Relaxed structures: In2Ga3As5

In In2Ga3As5, every As atom was replaced by N, P or Sb. Each began in the structure of In2Ga3As5, and the atoms and the lattice relaxed within its symmetry.

In2Ga3As5 (I-4m2), relaxed in r2SCAN (our DFT code):
{"group": "I-4m2", "cell": {"a": 4.125, "c": 29.336}, "sites": [["As", "2d", 0, 0.5, 0.75], ["As", "4f", 0, 0.5, 0.1563], ["As", "4f", 0, 0.5, 0.5467], ["Ga", "2a", 0, 0, 0], ["Ga", "4e", 0, 0, 0.2029], ["In", "4e", 0, 0, 0.3985]]}

In2Ga3As5 (I-4m2), relaxed in PBEsol+D3 (SIESTA):
{"group": "I-4m2", "cell": {"a": 4.124, "c": 29.251}, "sites": [["As", "2d", 0, 0.5, 0.75], ["As", "4f", 0, 0.5, 0.1561], ["As", "4f", 0, 0.5, 0.5469], ["Ga", "2a", 0, 0, 0], ["Ga", "4e", 0, 0, 0.2029], ["In", "4e", 0, 0, 0.3985]]}

In2Ga3N5 (I-4m2), relaxed in PBEsol (our DFT code):
{"group": "I-4m2", "cell": {"a": 3.304, "c": 23.644}, "sites": [["Ga", "2a", 0, 0, 0], ["Ga", "4e", 0, 0, 0.2045], ["In", "4e", 0, 0, 0.3977], ["N", "2d", 0, 0.5, 0.75], ["N", "4f", 0, 0.5, 0.1595], ["N", "4f", 0, 0.5, 0.5451]]}

In2Ga3N5 (I-4m2), relaxed in PBEsol+D3 (SIESTA):
{"group": "I-4m2", "cell": {"a": 3.304, "c": 23.7}, "sites": [["Ga", "2a", 0, 0, 0], ["Ga", "4e", 0, 0, 0.2047], ["In", "4e", 0, 0, 0.3976], ["N", "2d", 0, 0.5, 0.75], ["N", "4f", 0, 0.5, 0.1597], ["N", "4f", 0, 0.5, 0.5451]]}

In2Ga3P5 (I-4m2), relaxed in r2SCAN (our DFT code):
{"group": "I-4m2", "cell": {"a": 3.973, "c": 28.326}, "sites": [["Ga", "2a", 0, 0, 0], ["Ga", "4e", 0, 0, 0.2031], ["In", "4e", 0, 0, 0.3984], ["P", "2d", 0, 0.5, 0.75], ["P", "4f", 0, 0.5, 0.1567], ["P", "4f", 0, 0.5, 0.5465]]}

In2Ga3P5 (I-4m2), relaxed in PBEsol (our DFT code):
{"group": "I-4m2", "cell": {"a": 3.962, "c": 28.195}, "sites": [["Ga", "2a", 0, 0, 0], ["Ga", "4e", 0, 0, 0.2031], ["In", "4e", 0, 0, 0.3984], ["P", "2d", 0, 0.5, 0.75], ["P", "4f", 0, 0.5, 0.1566], ["P", "4f", 0, 0.5, 0.5465]]}

In2Ga3P5 (I-4m2), relaxed in PBEsol+D3 (SIESTA):
{"group": "I-4m2", "cell": {"a": 3.963, "c": 28.22}, "sites": [["Ga", "2b", 0, 0, 0.5], ["Ga", "4e", 0, 0, 0.2969], ["In", "4e", 0, 0, 0.1016], ["P", "2c", 0, 0.5, 0.25], ["P", "4f", 0, 0.5, 0.0466], ["P", "4f", 0, 0.5, 0.6566]]}

In2Ga3Sb5 (I-4m2), relaxed in r2SCAN (our DFT code):
{"group": "I-4m2", "cell": {"a": 4.454, "c": 31.575}, "sites": [["Ga", "2a", 0, 0, 0], ["Ga", "4e", 0, 0, 0.2026], ["In", "4e", 0, 0, 0.3987], ["Sb", "2d", 0, 0.5, 0.75], ["Sb", "4f", 0, 0.5, 0.1555], ["Sb", "4f", 0, 0.5, 0.5472]]}

In2Ga3Sb5 (I-4m2), relaxed in PBEsol (our DFT code):
{"group": "I-4m2", "cell": {"a": 4.439, "c": 31.378}, "sites": [["Ga", "2a", 0, 0, 0], ["Ga", "4e", 0, 0, 0.2026], ["In", "4e", 0, 0, 0.3987], ["Sb", "2d", 0, 0.5, 0.75], ["Sb", "4f", 0, 0.5, 0.1554], ["Sb", "4f", 0, 0.5, 0.5472]]}

In2Ga3Sb5 (I-4m2), relaxed in PBEsol+D3 (SIESTA):
{"group": "I-4m2", "cell": {"a": 4.439, "c": 31.366}, "sites": [["Ga", "2a", 0, 0, 0], ["Ga", "4e", 0, 0, 0.2025], ["In", "4e", 0, 0, 0.3987], ["Sb", "2d", 0, 0.5, 0.75], ["Sb", "4f", 0, 0.5, 0.1553], ["Sb", "4f", 0, 0.5, 0.5473]]}

In2Ga3P5 (I-4m2), held on the lattice of In2Ga3As5, relaxed in r2SCAN (our DFT code):
{"group": "I-4m2", "cell": {"a": 4.125, "c": 29.336}, "sites": [["Ga", "2b", 0, 0, 0.5], ["Ga", "4e", 0, 0, 0.2971], ["In", "4e", 0, 0, 0.1015], ["P", "2c", 0, 0.5, 0.25], ["P", "4f", 0, 0.5, 0.0467], ["P", "4f", 0, 0.5, 0.6563]]}

In2Ga3P5 (I-4m2), held on the lattice of In2Ga3As5, relaxed in PBEsol (our DFT code):
{"group": "I-4m2", "cell": {"a": 4.119, "c": 29.226}, "sites": [["Ga", "2a", 0, 0, 0], ["Ga", "4e", 0, 0, 0.2029], ["In", "4e", 0, 0, 0.3985], ["P", "2d", 0, 0.5, 0.75], ["P", "4f", 0, 0.5, 0.1562], ["P", "4f", 0, 0.5, 0.5468]]}

In2Ga3P5 (I-4m2), held on the lattice of In2Ga3As5, relaxed in PBEsol+D3 (SIESTA):
{"group": "I-4m2", "cell": {"a": 4.124, "c": 29.251}, "sites": [["Ga", "2b", 0, 0, 0.5], ["Ga", "4e", 0, 0, 0.2971], ["In", "4e", 0, 0, 0.1015], ["P", "2c", 0, 0.5, 0.25], ["P", "4f", 0, 0.5, 0.0468], ["P", "4f", 0, 0.5, 0.6562]]}
